Crystal record: Cu13Co2 (C2/m)

This crystal was built from Fe13Co2 (C2/m) by replacing Fe by Cu.

r2SCAN: meta-GGA DFT (our DFT code), gave the structure
HSE06: hybrid DFT (our DFT code), at the r2SCAN geometry
PBEsol: plane-wave DFT (our DFT code), relaxed for itself

Computing times, on virtual CPUs of a shared AMD EPYC server
Method | k-points | One run
r2SCAN (our DFT code) | 9×9×5 | 6.8 min on 6 CPUs
r2SCAN (VASP) | 9×9×5 | not given
PBEsol (our DFT code) | 9×9×5 | 3.6 min on 2 CPUs
r2SCAN (our DFT code, second run) | 9×9×5 | 2.1 min on 4 CPUs
HSE06 (our DFT code) | 9×9×5 | 3.9 min on 16 CPUs
One run is the wall time to compute the 15-atom cell from scratch, at fixed geometry with those k-points, plus any analysis of its bands, orbitals and charges, which differs between methods.

The cell's proportions changed by 40% as it relaxed. r2SCAN tends to overstate a metal's moments. HSE06 tends to make a metal's bands too wide and its moments too large, so a GGA is often nearer to measurement. The density of states is a broadened average over interpolated bands, and can be 20% or more from the value at the Fermi level itself. Bulk Cu13Co2 was computed with parallel spins. At its relaxed geometry under PBEsol, one antiparallel start ends within 15 meV per magnetic atom, so the true order is left open. That test may not hold for r2SCAN, which finds much larger moments.

The crystal is monoclinic (C2/m). Its primitive cell in POSCAR format:
Cu13Co2
1.0
5.3635 -1.7977 0.0039
5.3635 1.7977 0.0039
-1.7876 0 8.9393
Cu Co
13 2
Direct
0 0 0
0.0667 0.0667 0.4
0.9333 0.9333 0.6
0.1332 0.1332 0.8002
0.8668 0.8668 0.1998
0.2664 0.2664 0.5998
0.7336 0.7336 0.4002
0.3335 0.3335 0.9998
0.6665 0.6665 0.0002
0.4 0.4 0.4003
0.6 0.6 0.5997
0.4666 0.4666 0.7997
0.5334 0.5334 0.2003
0.2002 0.2002 0.2002
0.7998 0.7998 0.7998

At 0 K, the machine-learned potential PET-OMat-S finds no imaginary vibration in a supercell of 60 atoms. In r2SCAN it is unstable against its elements.

Property | r2SCAN | HSE06 | PBEsol
Formation energy (eV/atom) | 0.066 | n/a | 0.094
Spin moment per atom (μB) | 0.24 | 0.26 | 0.15
Volume per atom (Å³) | 11.49 | n/a | 11.18
Density of states within 0.4 eV of E_F (states/eV per atom) | 0.35 | 0.24 | 0.73

It has no band gap in r2SCAN. It has none in HSE06 either.